Relaxed structures: Sc7GaN8

One point defect at a time was put into Sc7GaN8: Ga-on-Sc antisite (site 2 of 4); Ga-on-Sc antisite (site 3 of 4); Sc vacancy (site 4 of 4). The perfect cell has 32 atoms. Its lattice was held, and the atoms relaxed.

A neutral Ga-on-Sc antisite (site 2 of 4) in Sc7GaN8 (C2/m), 32-atom cell, relaxed in r2SCAN:
32
Lattice="0 -6.32 0 6.9082 -1.58 0.0109 0.3765 -1.58 8.1744" pbc="T T T"
Ga 0.025 -4.735 0.008
Ga 0.086 -1.587 0.019
N 2.158 -4.726 0.491
N 2.158 -1.595 0.489
Sc 4.38 -4.729 1.001
Sc 4.383 -1.59 0.996
N 6.56 -7.904 1.475
N 6.553 -4.736 1.492
Sc 1.817 -6.317 2.024
Sc 1.813 -3.162 2.001
N 4.006 -6.322 2.548
N 4.008 -3.157 2.546
Sc 6.189 -6.319 3.059
Sc 6.195 -3.16 3.059
N 1.452 -4.743 3.586
N 1.451 -1.576 3.582
Sc 3.637 -4.738 4.105
Sc 3.64 -1.58 4.093
N 5.835 -7.896 4.606
N 5.832 -4.744 4.609
Sc 1.098 -6.316 5.147
Sc 1.104 -3.164 5.145
N 3.271 -6.313 5.635
N 3.265 -3.164 5.628
Sc 5.461 -6.31 6.174
Sc 5.462 -3.17 6.17
N 0.722 -1.585 6.695
N 0.77 -4.737 6.753
Sc 2.901 -7.898 7.165
Ga 2.911 -4.751 7.164
N 5.087 -7.897 7.662
N 5.039 -4.742 7.651

A neutral Ga-on-Sc antisite (site 2 of 4) in Sc7GaN8 (C2/m), 32-atom cell, relaxed in PBEsol:
32
Lattice="0 -6.2831 0 6.8676 -1.5708 0.0117 0.3754 -1.5708 8.1213" pbc="T T T"
Ga 0.015 -4.709 0.009
Ga 0.057 -1.575 0.016
N 2.155 -4.702 0.494
N 2.154 -1.582 0.492
Sc 4.349 -4.703 0.999
Sc 4.351 -1.58 0.994
N 6.518 -7.856 1.477
N 6.512 -4.711 1.494
Sc 1.807 -6.281 2.01
Sc 1.802 -3.143 1.991
N 3.983 -6.284 2.533
N 3.984 -3.139 2.529
Sc 6.154 -6.283 3.039
Sc 6.158 -3.141 3.038
N 1.446 -4.715 3.564
N 1.444 -1.568 3.558
Sc 3.617 -4.711 4.076
Sc 3.62 -1.571 4.069
N 5.803 -7.85 4.578
N 5.797 -4.715 4.581
Sc 1.093 -6.28 5.112
Sc 1.098 -3.144 5.11
N 3.258 -6.28 5.594
N 3.251 -3.142 5.588
Sc 5.432 -6.275 6.129
Sc 5.432 -3.15 6.126
N 0.722 -1.573 6.642
N 0.766 -4.711 6.704
Sc 2.888 -7.852 7.118
Ga 2.893 -4.72 7.116
N 5.053 -7.851 7.61
N 5.034 -4.714 7.607

A neutral Ga-on-Sc antisite (site 3 of 4) in Sc7GaN8 (C2/m), 32-atom cell, relaxed in r2SCAN:
{"group": "P-1", "cell": {"a": 6.32, "b": 7.087, "c": 8.334, "alpha": 84.96, "beta": 79.07, "gamma": 77.12}, "sites": [["Ga", "1h", 0.5, 0.5, 0.5], ["Ga", "2i", 0.2494, 0.0009, 0.0003], ["N", "2i", 0.03, 0.0603, 0.8193], ["N", "2i", 0.0937, 0.1869, 0.4384], ["N", "2i", 0.1558, 0.3127, 0.0627], ["N", "2i", 0.2213, 0.436, 0.6865], ["N", "2i", 0.2826, 0.5635, 0.3133], ["N", "2i", 0.3437, 0.6871, 0.9369], ["N", "2i", 0.4066, 0.8123, 0.5615], ["N", "2i", 0.4698, 0.9397, 0.1809], ["Sc", "1g", 0, 0.5, 0.5], ["Sc", "2i", 0.0621, 0.628, 0.1234], ["Sc", "2i", 0.1256, 0.7504, 0.7515], ["Sc", "2i", 0.1892, 0.8747, 0.3731], ["Sc", "2i", 0.3131, 0.1251, 0.6268], ["Sc", "2i", 0.3766, 0.2501, 0.2481], ["Sc", "2i", 0.438, 0.3726, 0.8753]]}

A neutral Ga-on-Sc antisite (site 3 of 4) in Sc7GaN8 (C2/m), 32-atom cell, relaxed in PBEsol:
{"group": "P-1", "cell": {"a": 6.283, "b": 7.045, "c": 8.28, "alpha": 84.94, "beta": 79.06, "gamma": 77.12}, "sites": [["Ga", "1h", 0.5, 0.5, 0.5], ["Ga", "2i", 0.2493, 0.0009, 0.0003], ["N", "2i", 0.03, 0.0604, 0.8185], ["N", "2i", 0.0936, 0.1872, 0.4383], ["N", "2i", 0.1557, 0.3135, 0.063], ["N", "2i", 0.2204, 0.4359, 0.6871], ["N", "2i", 0.2819, 0.5636, 0.3128], ["N", "2i", 0.3442, 0.6859, 0.9364], ["N", "2i", 0.4063, 0.8132, 0.5617], ["N", "2i", 0.4696, 0.9393, 0.1817], ["Sc", "1g", 0, 0.5, 0.5], ["Sc", "2i", 0.0622, 0.6271, 0.1238], ["Sc", "2i", 0.1257, 0.7501, 0.7513], ["Sc", "2i", 0.189, 0.875, 0.3728], ["Sc", "2i", 0.3129, 0.1246, 0.627], ["Sc", "2i", 0.3763, 0.2503, 0.2484], ["Sc", "2i", 0.4378, 0.3732, 0.8755]]}

A neutral Sc vacancy (site 4 of 4) in Sc7GaN8 (C2/m), 32-atom cell, spin-polarized, relaxed in r2SCAN:
31
Lattice="0 -6.32 0 6.9082 -1.58 0.0109 0.3765 -1.58 8.1744" pbc="T T T"
Ga 6.881 -6.322 0.113
N 2.154 -4.733 0.515
N 2.219 -1.586 0.51
Sc 4.428 -4.767 1.055
Sc 4.393 -1.554 1.069
N 6.583 -7.999 1.35
N 6.596 -4.638 1.349
Sc 1.753 -6.289 2.041
Sc 1.76 -3.189 2.039
N 3.88 -6.324 2.521
N 4.05 -3.155 2.563
Sc 6.192 -3.159 3.074
N 1.59 -4.734 3.607
N 1.425 -1.583 3.572
Sc 3.691 -7.879 4.086
Sc 3.705 -4.766 4.083
N 5.809 -7.992 4.709
N 5.818 -4.644 4.707
Sc 1.06 -6.289 5.089
Sc 1.08 -3.185 5.078
N 3.288 -6.332 5.627
N 3.259 -3.148 5.644
Sc 5.482 -6.319 6.119
Sc 5.473 -3.159 6.206
N 0.722 -4.73 6.645
N 0.736 -1.592 6.694
Sc 2.884 -7.901 7.174
Sc 2.902 -4.738 7.181
N 5.109 -7.889 7.706
N 5.057 -4.755 7.668
Ga 0.383 -3.17 8.117

A neutral Sc vacancy (site 4 of 4) in Sc7GaN8 (C2/m), 32-atom cell, spin-polarized, relaxed in PBEsol (doubtful):
31
Lattice="0 -6.2831 0 6.8676 -1.5708 0.0117 0.3754 -1.5708 8.1213" pbc="T T T"
Ga 6.835 -6.282 0.12
N 2.154 -4.706 0.515
N 2.215 -1.578 0.511
Sc 4.398 -4.736 1.048
Sc 4.368 -1.543 1.063
N 6.544 -7.954 1.346
N 6.555 -4.609 1.348
Sc 1.743 -6.254 2.029
Sc 1.752 -3.168 2.027
N 3.858 -6.284 2.506
N 4.025 -3.136 2.548
Sc 6.156 -3.14 3.054
N 1.42 -1.575 3.546
N 1.583 -4.709 3.58
Sc 3.668 -7.834 4.063
Sc 3.684 -4.736 4.061
N 5.774 -7.944 4.678
N 5.784 -4.62 4.677
Sc 1.073 -3.167 5.05
Sc 1.054 -6.257 5.062
N 3.27 -6.294 5.59
N 3.241 -3.131 5.607
Sc 5.45 -6.283 6.078
Sc 5.442 -3.14 6.161
N 0.72 -4.708 6.591
N 0.737 -1.58 6.635
Sc 2.87 -7.856 7.126
Sc 2.887 -4.711 7.134
N 5.022 -4.726 7.618
N 5.069 -7.841 7.654
Ga 0.378 -3.148 8.07
